Crystal record: In6AlGaAs6P2 (I4/mmm)

In6AlGaAs6P2 was modelled from In3GaAs3Sb (P4/mmm; itself made from InAs by substitution) by replacing Sb by P, then replacing 50% of the Ga by Al in an ordered pattern.

r2SCAN: meta-GGA DFT (VASP), gave the structure
HSE06: hybrid DFT (VASP), at the r2SCAN geometry
PBEsol: plane-wave DFT (VASP), relaxed for itself
PET-OMat-S: machine-learned potential, relaxed for itself

Computing times, on virtual CPUs of a shared Intel Xeon server
Method | k-points | One run
r2SCAN (VASP) | 6×6×6 | 91 s on 12 CPUs
PBEsol (VASP) | 6×6×6 | 3.5 min on 4 CPUs
MS1 (VASP) | 6×6×6 | 4.8 min on 4 CPUs
HSE06 (VASP) | 6×6×6 | 88 min on 16 CPUs
PET-OMat-S | n/a | under 1 s on 1 CPU
One run is the wall time to compute the 16-atom cell from scratch, at fixed geometry with those k-points, plus any analysis of its bands, orbitals and charges, which differs between methods. HSE06 (VASP) takes its exact exchange from every second k-point along each axis.

The formation energy's elemental references include orthorhombic P. HSE06 tends to make a metal's bands too wide and its moments too large, so a GGA is often nearer to measurement. The density of states is a broadened average over interpolated bands, and can be 20% or more from the value at the Fermi level itself.

Method | Formation energy (eV/atom) | Volume per atom (Å³) | Density of states within 0.4 eV of E_F (states/eV per atom)
r2SCAN | −0.116 | 21.42 | 0.46
HSE06 | n/a | n/a | 0.40
PBEsol | −0.053 | 21.08 | 0.48
PET-OMat-S | −0.020 | 22.09 | n/a

It has no band gap in r2SCAN. It has none in HSE06 either. The tight-binding model GFN1-xTB has no result, as it failed a test of convergence.

At 0 K, PET-OMat-S finds it unstable, with imaginary vibration at the zone centre (down to 46i cm⁻¹).

The crystal is tetragonal (I4/mmm). Its primitive cell in fractional coordinates:
a, b, c = 5.56, 5.56, 11.765 Å; α, β, γ = 103.67°, 103.67°, 90°
Al 0 0 0
Ga 0.5 0.5 0
As 0.3811 0.3811 0.7623
As 0.8838 0.8838 0.7676
As 0 0.5 0
As 0.5 0 0
As 0.1162 0.1162 0.2324
As 0.6189 0.6189 0.2377
In 0.1273 0.6273 0.2546
In 0.6273 0.1273 0.2546
In 0.2501 0.2501 0.5003
In 0.7499 0.7499 0.4997
In 0.3727 0.8727 0.7454
In 0.8727 0.3727 0.7454
P 0.25 0.75 0.5
P 0.75 0.25 0.5